Relaxed structures: Sn4S6TeSe

In Sn4S6TeSe, every Sn atom was replaced by Ti, Ge or Hf. Each began in the structure of Sn4S6TeSe, and the atoms and the lattice relaxed within its symmetry.

Ge4S6TeSe (Pm), held on the lattice of Sn4S6TeSe, relaxed in PBE+D3(BJ):
{"group": "Pm", "cell": {"a": 6.502, "b": 3.706, "c": 12.071, "beta": 91.07}, "sites": [["Ge", "1a", 0.3365, 0, 0.3691], ["Ge", "1a", 0.6607, 0, 0.8846], ["Ge", "1b", 0.1371, 0.5, 0.8903], ["Ge", "1b", 0.8467, 0.5, 0.3649], ["S", "1a", 0.0129, 0, 0.4764], ["S", "1a", 0.6755, 0, 0.2577], ["S", "1a", 0.9888, 0, 0.9997], ["S", "1b", 0.1745, 0.5, 0.2574], ["S", "1b", 0.5019, 0.5, 0.9947], ["S", "1b", 0.8277, 0.5, 0.7762], ["Se", "1b", 0.5147, 0.5, 0.4904], ["Te", "1a", 0.323, 0, 0.7386]]}
